Relaxed structures: Ru

Shear strain was applied to pure Ru between [1-100] and [0001]. The strain is the decrease of the right angle between them, in hundredths of a radian. Only the atoms relaxed in the strained cells.

Ru (P63/mmc), relaxed in BEEF-vdW (VASP):
{"group": "P6_3/mmc", "cell": {"a": 2.731, "c": 4.303}, "sites": [["Ru", "2c", "1/3", "2/3", 0.25]]}

Ru (P63/mmc), +1.12% shear strain between [1-100] and [0001], relaxed in r2SCAN (VASP):
{"group": "C2/m", "cell": {"a": 4.692, "b": 2.709, "c": 4.264, "beta": 90.64}, "sites": [["Ru", "4i", 0.1667, 0.5, 0.25]]}

Ru (P63/mmc), +1.12% shear strain between [1-100] and [0001], relaxed in PBEsol (Quantum ESPRESSO):
{"group": "C2/m", "cell": {"a": 4.661, "b": 2.691, "c": 4.241, "beta": 90.64}, "sites": [["Ru", "4i", 0.1667, 0.5, 0.25]]}

Ru (P63/mmc), +1.12% shear strain between [1-100] and [0001], relaxed in BEEF-vdW (VASP):
{"group": "C2/m", "cell": {"a": 4.73, "b": 2.731, "c": 4.303, "beta": 90.64}, "sites": [["Ru", "4i", 0.1667, 0.5, 0.25]]}

Ru (P63/mmc), +1.12% shear strain between [1-100] and [0001], relaxed in LDA (VASP):
{"group": "C2/m", "cell": {"a": 4.642, "b": 2.68, "c": 4.222, "beta": 90.64}, "sites": [["Ru", "4i", 0.1667, 0.5, 0.25]]}

Ru (P63/mmc), +2.25% shear strain between [1-100] and [0001], relaxed in r2SCAN (VASP):
{"group": "C2/m", "cell": {"a": 4.692, "b": 2.709, "c": 4.264, "beta": 91.29}, "sites": [["Ru", "4i", 0.1668, 0.5, 0.25]]}

Ru (P63/mmc), +2.25% shear strain between [1-100] and [0001], relaxed in PBEsol (Quantum ESPRESSO):
{"group": "C2/m", "cell": {"a": 4.662, "b": 2.691, "c": 4.241, "beta": 91.29}, "sites": [["Ru", "4i", 0.1668, 0.5, 0.25]]}

Ru (P63/mmc), +2.25% shear strain between [1-100] and [0001], relaxed in BEEF-vdW (VASP):
{"group": "C2/m", "cell": {"a": 4.73, "b": 2.731, "c": 4.303, "beta": 91.29}, "sites": [["Ru", "4i", 0.1668, 0.5, 0.25]]}

Ru (P63/mmc), +2.25% shear strain between [1-100] and [0001], relaxed in LDA (VASP):
{"group": "C2/m", "cell": {"a": 4.642, "b": 2.68, "c": 4.222, "beta": 91.29}, "sites": [["Ru", "4i", 0.1668, 0.5, 0.25]]}

Ru (P63/mmc), +3.38% shear strain between [1-100] and [0001], relaxed in r2SCAN (VASP):
{"group": "C2/m", "cell": {"a": 4.692, "b": 2.709, "c": 4.264, "beta": 91.94}, "sites": [["Ru", "4i", 0.167, 0.5, 0.25]]}

Ru (P63/mmc), +3.38% shear strain between [1-100] and [0001], relaxed in PBEsol (Quantum ESPRESSO):
{"group": "C2/m", "cell": {"a": 4.662, "b": 2.691, "c": 4.242, "beta": 91.94}, "sites": [["Ru", "4i", 0.167, 0.5, 0.25]]}

Ru (P63/mmc), +3.38% shear strain between [1-100] and [0001], relaxed in BEEF-vdW (VASP):
{"group": "C2/m", "cell": {"a": 4.731, "b": 2.731, "c": 4.303, "beta": 91.94}, "sites": [["Ru", "4i", 0.167, 0.5, 0.25]]}

Ru (P63/mmc), +3.38% shear strain between [1-100] and [0001], relaxed in LDA (VASP):
{"group": "C2/m", "cell": {"a": 4.642, "b": 2.68, "c": 4.222, "beta": 91.94}, "sites": [["Ru", "4i", 0.167, 0.5, 0.25]]}
